Crystal record: Mg2TaO3 (P-3m1)

This crystal was modelled from Mg2VO3 (P-3m1) by replacing V by Ta.

The geometry is from PBEsol (our DFT code, 420 eV cutoff) under symmetry constraints.

Computing times, on virtual CPUs of a shared AMD EPYC server
Method | k-points | One run
PBEsol (our DFT code) | 11×7×11 | 72 s on 1 CPU
MS1 (VASP) | 11×7×11 | not given
r2SCAN (our DFT code) | 11×7×11 | 77 s on 1 CPU
HSE06 (our DFT code) | 10×7×10 | 56 s on 12 CPUs
HSE12 (our DFT code) | 10×7×10 | 65 s on 12 CPUs
One run is the wall time to compute the 12-atom cell from scratch, at fixed geometry with those k-points, plus any analysis of its bands, orbitals and charges, which differs between methods.

The density of states is a broadened average over interpolated bands, and can be 20% or more from the value at the Fermi level itself. A review of the runs doubts the band gap and density of states from HSE06 (our DFT code) and HSE12 (our DFT code), as a missing or small moment may come from starting with too little spin, or none.

Property | PBEsol
Formation energy (eV/atom) | −2.323
Volume per atom (Å³) | 9.67
Bulk modulus (GPa) | 204
Density of states within 0.4 eV of E_F (states/eV per atom) | 0.14
Shear modulus (GPa) | 118
Debye temperature from elasticity (K) | 599

It has no band gap in PBEsol, and the states at the Fermi level are mainly Ta d. It has none in HSE06 or HSE12 either. The machine-learned potential CHGNet 0.3.0 has no result, as it relaxes the crystal to another structure.

At 0 K, PBEsol finds no imaginary vibration at the zone centre.

Trigonal, P-3m1 (No. 164), with a = 2.897 Å, c = 7.985 Å
O 1b (0, 0, 1/2), 2d (1/3, 2/3, 0.197)
Mg 2d (2/3, 1/3, 0.346)
Ta 1a (0, 0, 0)